Relaxed structures: BaCuO2

The crystal structure of BaCuO2 was changed from Cmcm to Cmmm or Pmma. The composition was held, and the atoms and the lattice relaxed within each structure's symmetry.

BaCuO2 (Pmma), spin-polarized, relaxed in PBEsol (VASP) (doubtful):
{"group": "Pmma", "cell": {"a": 5.797, "b": 3.615, "c": 5.879}, "sites": [["Ba", "2f", 0.25, 0.5, 0.275], ["Cu", "2e", 0.25, 0, 0.7344], ["O", "2c", 0, 0, 0.5], ["O", "2f", 0.25, 0.5, 0.8304]]}
